Relaxed structures: Sn6Si5C

In Sn6Si5C, every Sn atom was replaced by Ge or Pb. Each began in the structure of Sn6Si5C, and the atoms and the lattice relaxed within its symmetry.

Sn6Si5C (P3m1), unstable to distortion according to a learned potential, relaxed in LDA (VASP):
{"group": "P3m1", "cell": {"a": 4.053, "c": 20.826}, "sites": [["C", "1a", 0, 0, 0.1807], ["Si", "1a", 0, 0, 0.6457], ["Si", "1a", 0, 0, 0.8494], ["Si", "1c", "2/3", "1/3", 0.1657], ["Si", "1c", "2/3", "1/3", 0.4753], ["Si", "1c", "2/3", "1/3", 0.8171], ["Sn", "1a", 0, 0, 0.2849], ["Sn", "1a", 0, 0, 0.5218], ["Sn", "1a", 0, 0, 0.9734], ["Sn", "1c", "2/3", "1/3", 0.041], ["Sn", "1c", "2/3", "1/3", 0.3529], ["Sn", "1c", "2/3", "1/3", 0.692]]}

Ge6Si5C (P3m1), unstable to distortion according to a learned potential, relaxed in PBEsol (GPAW):
{"group": "P3m1", "cell": {"a": 3.801, "c": 18.963}, "sites": [["C", "1a", 0, 0, 0.187], ["Ge", "1a", 0, 0, 0.2933], ["Ge", "1a", 0, 0, 0.5165], ["Ge", "1a", 0, 0, 0.9851], ["Ge", "1c", "2/3", "1/3", 0.0348], ["Ge", "1c", "2/3", "1/3", 0.3446], ["Ge", "1c", "2/3", "1/3", 0.6889], ["Si", "1a", 0, 0, 0.6433], ["Si", "1a", 0, 0, 0.8582], ["Si", "1c", "2/3", "1/3", 0.1616], ["Si", "1c", "2/3", "1/3", 0.4707], ["Si", "1c", "2/3", "1/3", 0.8161]]}

Ge6Si5C (P3m1), unstable to distortion according to a learned potential, relaxed in LDA (VASP):
{"group": "P3m1", "cell": {"a": 3.781, "c": 18.869}, "sites": [["C", "1a", 0, 0, 0.187], ["Ge", "1a", 0, 0, 0.2934], ["Ge", "1a", 0, 0, 0.5166], ["Ge", "1a", 0, 0, 0.985], ["Ge", "1c", "2/3", "1/3", 0.0347], ["Ge", "1c", "2/3", "1/3", 0.3448], ["Ge", "1c", "2/3", "1/3", 0.6889], ["Si", "1a", 0, 0, 0.6433], ["Si", "1a", 0, 0, 0.8582], ["Si", "1c", "2/3", "1/3", 0.1614], ["Si", "1c", "2/3", "1/3", 0.4708], ["Si", "1c", "2/3", "1/3", 0.816]]}

Pb6Si5C (P3m1), held on the lattice of Sn6Si5C, relaxed in PBEsol (GPAW):
{"group": "P3m1", "cell": {"a": 4.065, "c": 20.87}, "sites": [["C", "1a", 0, 0, 0.1695], ["Pb", "1a", 0, 0, 0.277], ["Pb", "1a", 0, 0, 0.5267], ["Pb", "1a", 0, 0, 0.966], ["Pb", "1c", "2/3", "1/3", 0.0466], ["Pb", "1c", "2/3", "1/3", 0.3575], ["Pb", "1c", "2/3", "1/3", 0.6954], ["Si", "1a", 0, 0, 0.6495], ["Si", "1a", 0, 0, 0.8419], ["Si", "1c", "2/3", "1/3", 0.1705], ["Si", "1c", "2/3", "1/3", 0.4798], ["Si", "1c", "2/3", "1/3", 0.8196]]}

Pb6Si5C (P3m1), held on the lattice of Sn6Si5C, relaxed in LDA (VASP):
{"group": "P3m1", "cell": {"a": 4.052, "c": 20.831}, "sites": [["C", "1a", 0, 0, 0.1681], ["Pb", "1a", 0, 0, 0.2767], ["Pb", "1a", 0, 0, 0.5267], ["Pb", "1a", 0, 0, 0.9667], ["Pb", "1c", "2/3", "1/3", 0.0463], ["Pb", "1c", "2/3", "1/3", 0.3561], ["Pb", "1c", "2/3", "1/3", 0.697], ["Si", "1a", 0, 0, 0.6497], ["Si", "1a", 0, 0, 0.8421], ["Si", "1c", "2/3", "1/3", 0.1702], ["Si", "1c", "2/3", "1/3", 0.4786], ["Si", "1c", "2/3", "1/3", 0.8217]]}
